Relaxed structures: HfRhCuZn

In HfRhCuZn, a fraction x of the Hf atoms was replaced by Zr. Every composition used one cell of 16 atoms with 4 of these sites, and the atoms and the lattice relaxed.

HfRhCuZn (F222), relaxed in r2SCAN (VASP):
{"group": "F222", "cell": {"a": 5.62, "b": 5.622, "c": 7.497}, "sites": [["Cu", "4c", 0.25, 0.25, 0.25], ["Hf", "4a", 0, 0, 0], ["Rh", "4d", 0.25, 0.25, 0.75], ["Zn", "4b", 0, 0, 0.5]]}

HfRhCuZn (F222), relaxed in PBEsol (GPAW):
{"group": "F222", "cell": {"a": 5.588, "b": 5.59, "c": 7.519}, "sites": [["Cu", "4c", 0.25, 0.25, 0.25], ["Hf", "4a", 0, 0, 0], ["Rh", "4d", 0.25, 0.25, 0.75], ["Zn", "4b", 0, 0, 0.5]]}

Hf3ZrRh4Cu4Zn4 (I222), relaxed in PBEsol (GPAW):
{"group": "I222", "cell": {"a": 5.599, "b": 7.517, "c": 11.194}, "sites": [["Cu", "8k", 0.2498, 0.249, 0.6252], ["Hf", "2c", 0, 0, 0.5], ["Hf", "4j", 0, 0.5, 0.2503], ["Rh", "8k", 0.2491, 0.2492, 0.3745], ["Zn", "2b", 0, 0.5, 0.5], ["Zn", "2d", 0, 0.5, 0], ["Zn", "4i", 0, 0, 0.2503], ["Zr", "2a", 0, 0, 0]]}

HfZrRh2Cu2Zn2 (C222), relaxed in r2SCAN (VASP):
{"group": "C222", "cell": {"a": 5.654, "b": 7.499, "c": 5.652}, "sites": [["Cu", "4k", 0.25, 0.25, 0.2482], ["Hf", "2a", 0, 0, 0], ["Rh", "4k", 0.25, 0.25, 0.7537], ["Zn", "2b", 0, 0.5, 0], ["Zn", "2d", 0, 0, 0.5], ["Zr", "2c", 0, 0.5, 0.5]]}

HfZrRh2Cu2Zn2 (C222), relaxed in PBEsol (GPAW):
{"group": "C222", "cell": {"a": 5.609, "b": 7.513, "c": 5.608}, "sites": [["Cu", "4k", 0.25, 0.25, 0.2491], ["Hf", "2a", 0, 0, 0], ["Rh", "4k", 0.25, 0.25, 0.7521], ["Zn", "2b", 0, 0.5, 0], ["Zn", "2d", 0, 0, 0.5], ["Zr", "2c", 0, 0.5, 0.5]]}

HfZr3Rh4Cu4Zn4 (I222), relaxed in PBEsol (GPAW):
{"group": "I222", "cell": {"a": 5.618, "b": 7.512, "c": 11.233}, "sites": [["Cu", "8k", 0.2498, 0.2511, 0.3752], ["Hf", "2b", 0, 0.5, 0.5], ["Rh", "8k", 0.249, 0.2508, 0.6245], ["Zn", "2a", 0, 0, 0], ["Zn", "2c", 0, 0, 0.5], ["Zn", "4j", 0, 0.5, 0.2503], ["Zr", "2d", 0, 0.5, 0], ["Zr", "4i", 0, 0, 0.2504]]}

ZrRhCuZn (F222), relaxed in r2SCAN (VASP):
{"group": "F222", "cell": {"a": 5.682, "b": 5.684, "c": 7.506}, "sites": [["Cu", "4c", 0.25, 0.25, 0.25], ["Rh", "4d", 0.25, 0.25, 0.75], ["Zn", "4b", 0, 0, 0.5], ["Zr", "4a", 0, 0, 0]]}

ZrRhCuZn (F222), relaxed in PBEsol (GPAW):
{"group": "F222", "cell": {"a": 5.626, "b": 5.627, "c": 7.51}, "sites": [["Cu", "4c", 0.25, 0.25, 0.25], ["Rh", "4d", 0.25, 0.25, 0.75], ["Zn", "4b", 0, 0, 0.5], ["Zr", "4a", 0, 0, 0]]}
